Relaxed structures: SnGe7

One point defect at a time was put into SnGe7: Ge vacancy (site 3 of 5); Ge vacancy (site 5 of 5); Sn vacancy. The perfect cell has 32 atoms. Its lattice was held, and the atoms relaxed.

A neutral Ge vacancy (site 3 of 5) in SnGe7 (Amm2), 32-atom cell, relaxed in r2SCAN:
{"group": "Imm2", "cell": {"a": 8.2, "b": 16.377, "c": 11.605}, "sites": [["Ge", "2a", 0, 0, 0.1227], ["Ge", "2a", 0, 0, 0.61], ["Ge", "2b", 0, 0.5, 0.6112], ["Ge", "4c", 0.2388, 0.5, 0.2206], ["Ge", "4c", 0.2494, 0.5, 0.7391], ["Ge", "4d", 0, 0.1242, 0.4852], ["Ge", "4d", 0, 0.2495, 0.6112], ["Ge", "4d", 0, 0.2557, 0.1236], ["Ge", "4d", 0, 0.3749, 0.4852], ["Ge", "8e", 0.2384, 0.3777, 0.3526], ["Ge", "8e", 0.2474, 0.2512, 0.7405], ["Ge", "8e", 0.2496, 0.1228, 0.3651], ["Sn", "4d", 0, 0.1268, 0.9836], ["Sn", "4d", 0, 0.402, 0.0132]]}

A neutral Ge vacancy (site 3 of 5) in SnGe7 (Amm2), 32-atom cell, relaxed in PBE:
{"group": "Imm2", "cell": {"a": 8.316, "b": 16.629, "c": 11.783}, "sites": [["Ge", "2a", 0, 0, 0.1237], ["Ge", "2a", 0, 0, 0.6107], ["Ge", "2b", 0, 0.5, 0.6108], ["Ge", "4c", 0.2335, 0.5, 0.2171], ["Ge", "4c", 0.2482, 0.5, 0.7399], ["Ge", "4d", 0, 0.1238, 0.4853], ["Ge", "4d", 0, 0.2492, 0.611], ["Ge", "4d", 0, 0.2534, 0.1231], ["Ge", "4d", 0, 0.3747, 0.4851], ["Ge", "8e", 0.237, 0.378, 0.3512], ["Ge", "8e", 0.2473, 0.2518, 0.7407], ["Ge", "8e", 0.2485, 0.3773, 0.8664], ["Sn", "4d", 0, 0.1253, 0.9817], ["Sn", "4d", 0, 0.4011, 0.0177]]}

A neutral Ge vacancy (site 5 of 5) in SnGe7 (Amm2), 32-atom cell, relaxed in r2SCAN:
{"group": "Imm2", "cell": {"a": 8.2, "b": 16.377, "c": 11.605}, "sites": [["Ge", "2a", 0, 0, 0.1237], ["Ge", "2a", 0, 0, 0.6248], ["Ge", "2b", 0, 0.5, 0.1344], ["Ge", "4c", 0.2287, 0, 0.2541], ["Ge", "4c", 0.2498, 0, 0.7502], ["Ge", "4d", 0, 0.1277, 0.503], ["Ge", "4d", 0, 0.2496, 0.1327], ["Ge", "4d", 0, 0.2568, 0.6244], ["Ge", "4d", 0, 0.3891, 0.5079], ["Ge", "8e", 0.2328, 0.3753, 0.3716], ["Ge", "8e", 0.2364, 0.1257, 0.3712], ["Ge", "8e", 0.2485, 0.2498, 0.2492], ["Sn", "4d", 0, 0.1271, 0.9925], ["Sn", "4d", 0, 0.3757, 0.9978]]}

A neutral Ge vacancy (site 5 of 5) in SnGe7 (Amm2), 32-atom cell, relaxed in PBE:
{"group": "Imm2", "cell": {"a": 8.316, "b": 16.629, "c": 11.783}, "sites": [["Ge", "2a", 0, 0, 0.1223], ["Ge", "2a", 0, 0, 0.6246], ["Ge", "2b", 0, 0.5, 0.1347], ["Ge", "4c", 0.229, 0, 0.2532], ["Ge", "4c", 0.2495, 0, 0.7507], ["Ge", "4d", 0, 0.1274, 0.5027], ["Ge", "4d", 0, 0.2492, 0.1325], ["Ge", "4d", 0, 0.2566, 0.6231], ["Ge", "4d", 0, 0.3918, 0.5121], ["Ge", "8e", 0.2299, 0.3752, 0.3722], ["Ge", "8e", 0.2366, 0.1259, 0.3707], ["Ge", "8e", 0.2493, 0.2503, 0.249], ["Sn", "4d", 0, 0.1273, 0.9909], ["Sn", "4d", 0, 0.3756, 0.998]]}

A neutral Sn vacancy in SnGe7 (Amm2), 32-atom cell, relaxed in r2SCAN:
{"group": "Imm2", "cell": {"a": 8.2, "b": 16.377, "c": 11.605}, "sites": [["Ge", "2a", 0, 0, 0.5001], ["Ge", "2b", 0, 0.5, 0.5045], ["Ge", "4c", 0.2423, 0, 0.3718], ["Ge", "4c", 0.2482, 0.5, 0.3811], ["Ge", "4d", 0, 0.0931, 0.1146], ["Ge", "4d", 0, 0.1254, 0.6254], ["Ge", "4d", 0, 0.2507, 0.4995], ["Ge", "4d", 0, 0.3714, 0.1379], ["Ge", "4d", 0, 0.3752, 0.6277], ["Ge", "8e", 0.2398, 0.248, 0.3692], ["Ge", "8e", 0.2418, 0.1218, 0.2446], ["Ge", "8e", 0.2483, 0.1243, 0.7545], ["Sn", "2b", 0, 0.5, 0.0029], ["Sn", "4d", 0, 0.2396, 0.0016]]}

A neutral Sn vacancy in SnGe7 (Amm2), 32-atom cell, relaxed in PBE:
{"group": "Imm2", "cell": {"a": 8.316, "b": 16.629, "c": 11.783}, "sites": [["Ge", "2a", 0, 0, 0.5], ["Ge", "2b", 0, 0.5, 0.5024], ["Ge", "4c", 0.2413, 0, 0.3703], ["Ge", "4c", 0.2418, 0, 0.8865], ["Ge", "4d", 0, 0.0931, 0.1092], ["Ge", "4d", 0, 0.1256, 0.6251], ["Ge", "4d", 0, 0.251, 0.4996], ["Ge", "4d", 0, 0.3732, 0.1406], ["Ge", "4d", 0, 0.3759, 0.6271], ["Ge", "8e", 0.2401, 0.2476, 0.3689], ["Ge", "8e", 0.2403, 0.1219, 0.2429], ["Ge", "8e", 0.246, 0.1236, 0.7563], ["Sn", "2b", 0, 0.5, 0.0018], ["Sn", "4d", 0, 0.242, 0.0031]]}
